Relaxed structures: CsNaBi2Ti4O12

Biaxial strain was applied to CsNaBi2Ti4O12 in the (001) plane. Positive strain is tensile. Indices refer to the conventional cell of the ordered crystal (Amm2). The atoms and the rest of the lattice relaxed, so that the only stress is the imposed one.

CsNaBi2Ti4O12 (Amm2), -0.5% biaxial strain in the (001) plane, relaxed in HSE06 (VASP):
{"group": "Amm2", "cell": {"a": 7.574, "b": 7.5, "c": 9.91}, "sites": [["Bi", "2a", 0, 0, 0.5944], ["Bi", "2b", 0.5, 0, 0.067], ["Cs", "2a", 0, 0, 0.9937], ["Na", "2b", 0.5, 0, 0.5415], ["O", "4c", 0.2466, 0, 0.7149], ["O", "4c", 0.2634, 0, 0.2021], ["O", "4d", 0, 0.2387, 0.7231], ["O", "4e", 0.5, 0.2455, 0.197], ["O", "8f", 0.2795, 0.2348, 0.4385], ["Ti", "8f", 0.2601, 0.2449, 0.2679]]}

CsNaBi2Ti4O12 (Amm2), -0.5% biaxial strain in the (001) plane, relaxed in PBEsol (VASP):
{"group": "Amm2", "cell": {"a": 7.559, "b": 7.513, "c": 9.581}, "sites": [["Bi", "2a", 0, 0, 0.5843], ["Bi", "2b", 0.5, 0, 0.0587], ["Cs", "2a", 0, 0, 0.9915], ["Na", "2b", 0.5, 0, 0.539], ["O", "4c", 0.2467, 0, 0.715], ["O", "4c", 0.263, 0, 0.2023], ["O", "4d", 0, 0.2408, 0.7208], ["O", "4e", 0.5, 0.2467, 0.1979], ["O", "8f", 0.2768, 0.2347, 0.4461], ["Ti", "8f", 0.2591, 0.2451, 0.2667]]}

CsNaBi2Ti4O12 (Amm2), -0.5% biaxial strain in the (001) plane, relaxed in r2SCAN (VASP):
{"group": "Amm2", "cell": {"a": 7.592, "b": 7.533, "c": 9.702}, "sites": [["Bi", "2a", 0, 0, 0.5877], ["Bi", "2b", 0.5, 0, 0.0605], ["Cs", "2a", 0, 0, 0.9917], ["Na", "2b", 0.5, 0, 0.5422], ["O", "4c", 0.2468, 0, 0.7151], ["O", "4c", 0.264, 0, 0.2016], ["O", "4d", 0, 0.2398, 0.7219], ["O", "4e", 0.5, 0.2465, 0.1968], ["O", "8f", 0.2789, 0.2334, 0.4439], ["Ti", "8f", 0.26, 0.2447, 0.267]]}

CsNaBi2Ti4O12 (Amm2), -1% biaxial strain in the (001) plane, relaxed in HSE06 (VASP):
{"group": "Amm2", "cell": {"a": 7.536, "b": 7.463, "c": 9.969}, "sites": [["Bi", "2a", 0, 0, 0.5947], ["Bi", "2b", 0.5, 0, 0.0665], ["Cs", "2a", 0, 0, 0.9938], ["Na", "2b", 0.5, 0, 0.5412], ["O", "4c", 0.2469, 0, 0.7151], ["O", "4c", 0.2628, 0, 0.2016], ["O", "4d", 0, 0.2392, 0.7234], ["O", "4e", 0.5, 0.2458, 0.1966], ["O", "8f", 0.2802, 0.2342, 0.4382], ["Ti", "8f", 0.2603, 0.2446, 0.2685]]}

CsNaBi2Ti4O12 (Amm2), -1% biaxial strain in the (001) plane, relaxed in PBEsol (VASP):
{"group": "Amm2", "cell": {"a": 7.521, "b": 7.476, "c": 9.656}, "sites": [["Bi", "2a", 0, 0, 0.5849], ["Bi", "2b", 0.5, 0, 0.0584], ["Cs", "2a", 0, 0, 0.9916], ["Na", "2b", 0.5, 0, 0.5391], ["O", "4c", 0.247, 0, 0.7154], ["O", "4c", 0.2624, 0, 0.2015], ["O", "4d", 0, 0.2414, 0.7211], ["O", "4e", 0.5, 0.2469, 0.1974], ["O", "8f", 0.2774, 0.2338, 0.4456], ["Ti", "8f", 0.2592, 0.2447, 0.2674]]}

CsNaBi2Ti4O12 (Amm2), -1% biaxial strain in the (001) plane, relaxed in r2SCAN (VASP):
{"group": "Amm2", "cell": {"a": 7.553, "b": 7.495, "c": 9.77}, "sites": [["Bi", "2a", 0, 0, 0.5883], ["Bi", "2b", 0.5, 0, 0.0601], ["Cs", "2a", 0, 0, 0.9916], ["Na", "2b", 0.5, 0, 0.542], ["O", "4c", 0.247, 0, 0.7154], ["O", "4c", 0.2634, 0, 0.2009], ["O", "4d", 0, 0.2404, 0.7222], ["O", "4e", 0.5, 0.2467, 0.1964], ["O", "8f", 0.2797, 0.2326, 0.4435], ["Ti", "8f", 0.2601, 0.2444, 0.2677]]}

CsNaBi2Ti4O12 (Amm2), -1.5% biaxial strain in the (001) plane, relaxed in HSE06 (VASP):
{"group": "Amm2", "cell": {"a": 7.498, "b": 7.425, "c": 10.028}, "sites": [["Bi", "2a", 0, 0, 0.595], ["Bi", "2b", 0.5, 0, 0.066], ["Cs", "2a", 0, 0, 0.9939], ["Na", "2b", 0.5, 0, 0.5408], ["O", "4c", 0.2472, 0, 0.7153], ["O", "4c", 0.2622, 0, 0.2011], ["O", "4d", 0, 0.2397, 0.7236], ["O", "4e", 0.5, 0.246, 0.1963], ["O", "8f", 0.2808, 0.2337, 0.438], ["Ti", "8f", 0.2604, 0.2443, 0.2691]]}

CsNaBi2Ti4O12 (Amm2), -1.5% biaxial strain in the (001) plane, relaxed in PBEsol (VASP):
{"group": "Amm2", "cell": {"a": 7.483, "b": 7.438, "c": 9.726}, "sites": [["Bi", "2a", 0, 0, 0.5854], ["Bi", "2b", 0.5, 0, 0.0581], ["Cs", "2a", 0, 0, 0.9917], ["Na", "2b", 0.5, 0, 0.5392], ["O", "4c", 0.2472, 0, 0.7157], ["O", "4c", 0.2618, 0, 0.2008], ["O", "4d", 0, 0.242, 0.7213], ["O", "4e", 0.5, 0.2472, 0.1969], ["O", "8f", 0.2781, 0.233, 0.4451], ["Ti", "8f", 0.2594, 0.2444, 0.2681]]}

CsNaBi2Ti4O12 (Amm2), -1.5% biaxial strain in the (001) plane, relaxed in r2SCAN (VASP):
{"group": "Amm2", "cell": {"a": 7.515, "b": 7.457, "c": 9.837}, "sites": [["Bi", "2a", 0, 0, 0.5889], ["Bi", "2b", 0.5, 0, 0.0598], ["Cs", "2a", 0, 0, 0.9919], ["Na", "2b", 0.5, 0, 0.5401], ["O", "4c", 0.2471, 0, 0.7158], ["O", "4c", 0.2629, 0, 0.2005], ["O", "4d", 0, 0.241, 0.7226], ["O", "4e", 0.5, 0.2472, 0.1959], ["O", "8f", 0.2805, 0.2319, 0.4431], ["Ti", "8f", 0.2604, 0.2441, 0.2684]]}

CsNaBi2Ti4O12 (Amm2), -1.5% biaxial strain in the (001) plane, other dimensions held, relaxed in HSE06 (VASP):
{"group": "Amm2", "cell": {"a": 7.498, "b": 7.425, "c": 9.85}, "sites": [["Bi", "2a", 0, 0, 0.5911], ["Bi", "2b", 0.5, 0, 0.0633], ["Cs", "2a", 0, 0, 0.9927], ["Na", "2b", 0.5, 0, 0.5406], ["O", "4c", 0.2468, 0, 0.7154], ["O", "4c", 0.2624, 0, 0.2006], ["O", "4d", 0, 0.2402, 0.7226], ["O", "4e", 0.5, 0.2459, 0.1968], ["O", "8f", 0.2793, 0.2323, 0.4409], ["Ti", "8f", 0.2599, 0.2443, 0.2687]]}

CsNaBi2Ti4O12 (Amm2), -1.5% biaxial strain in the (001) plane, other dimensions held, relaxed in PBEsol (VASP):
{"group": "Amm2", "cell": {"a": 7.483, "b": 7.438, "c": 9.504}, "sites": [["Bi", "2a", 0, 0, 0.5799], ["Bi", "2b", 0.5, 0, 0.0552], ["Cs", "2a", 0, 0, 0.9899], ["Na", "2b", 0.5, 0, 0.5386], ["O", "4c", 0.2468, 0, 0.7167], ["O", "4c", 0.2621, 0, 0.1998], ["O", "4d", 0, 0.2426, 0.7199], ["O", "4e", 0.5, 0.2468, 0.1977], ["O", "8f", 0.2749, 0.2301, 0.4489], ["Ti", "8f", 0.2584, 0.2444, 0.2674]]}

CsNaBi2Ti4O12 (Amm2), -1.5% biaxial strain in the (001) plane, other dimensions held, relaxed in r2SCAN (VASP):
{"group": "Amm2", "cell": {"a": 7.515, "b": 7.457, "c": 9.628}, "sites": [["Bi", "2a", 0, 0, 0.5838], ["Bi", "2b", 0.5, 0, 0.0568], ["Cs", "2a", 0, 0, 0.9902], ["Na", "2b", 0.5, 0, 0.5416], ["O", "4c", 0.2469, 0, 0.7162], ["O", "4c", 0.2631, 0, 0.1995], ["O", "4d", 0, 0.2415, 0.7211], ["O", "4e", 0.5, 0.2467, 0.1967], ["O", "8f", 0.278, 0.2299, 0.4465], ["Ti", "8f", 0.2595, 0.2441, 0.2677]]}
